Relaxed structures: PtGe2

One point defect at a time was put into PtGe2: Pt vacancy; Pt interstitial. The perfect cell has 24 atoms. Its lattice was held, and the atoms relaxed.

A neutral Pt interstitial in PtGe2 (Pnnm), 24-atom cell, relaxed in PBEsol (GPAW):
25
Lattice="-5.7741 0 -5.8256 5.7741 0 -5.8256 5.7741 -6.2189 0" pbc="T T T"
Pt 2.767 -3.087 -10.195
Ge 4.735 -3.914 -8.764
Pt 5.736 -6.147 -8.706
Ge 1.318 -1.973 -8.418
Ge 1.915 -5.458 -7.318
Ge -1.943 -0.858 -7.314
Ge 7.689 -5.458 -7.246
Pt 2.943 -3.207 -7.158
Ge 3.831 -0.858 -7.25
Ge 7.092 -1.973 -6.146
Ge 4.769 -4.115 -5.87
Ge -1.039 -3.914 -5.8
Ge 0.884 -2.375 -5.789
Pt -0.039 -0.099 -5.824
Ge 1.876 -5.377 -4.369
Ge 7.558 -5.351 -4.369
Pt 2.8 -3.104 -4.369
Pt 5.564 -2.39 -4.369
Ge -1.996 -0.795 -4.369
Ge 3.738 -0.657 -4.369
Ge 4.769 -4.115 -2.868
Ge 0.884 -2.375 -2.949
Pt -0.039 -0.099 -2.914
Pt 2.943 -3.207 -1.58
Pt 5.736 -6.147 -0.033
